Relaxed structures: Pt2Si

In Pt2Si, one Si atom in 8 was replaced by Zn, Ge or In. All runs used one cell of 24 atoms, in which the atoms and the lattice relaxed.

Zn substituting for Si in Pt2Si (I4/mmm), 1 in 8, relaxed in PBE (VASP) (doubtful: the cell's symmetry or starting geometry may have kept it from a lower structure):
{"group": "Fm-3m", "cell": {"a": 11.489}, "sites": [["Pt", "32f", 0.1242, 0.1242, 0.3758], ["Pt", "32f", 0.128, 0.128, 0.128], ["Si", "4b", 0, 0, 0.5], ["Si", "24d", 0, 0.25, 0.25], ["Zn", "4a", 0, 0, 0]]}

Ge substituting for Si in Pt2Si (I4/mmm), 1 in 8, relaxed in PBE (VASP):
{"group": "I4/mmm", "cell": {"a": 7.959, "c": 12.079}, "sites": [["Ge", "2a", 0, 0, 0], ["Pt", "16n", 0, 0.2492, 0.3759], ["Pt", "16n", 0, 0.2536, 0.1285], ["Si", "2b", 0, 0, 0.5], ["Si", "4c", 0, 0.5, 0], ["Si", "8f", 0.25, 0.25, 0.25]]}

In substituting for Si in Pt2Si (I4/mmm), 1 in 8, relaxed in PBE (VASP):
{"group": "I4/mmm", "cell": {"a": 8.029, "c": 12.117}, "sites": [["In", "2a", 0, 0, 0], ["Pt", "16n", 0, 0.2475, 0.3778], ["Pt", "16n", 0, 0.2622, 0.1356], ["Si", "2b", 0, 0, 0.5], ["Si", "4c", 0, 0.5, 0], ["Si", "8f", 0.25, 0.25, 0.25]]}
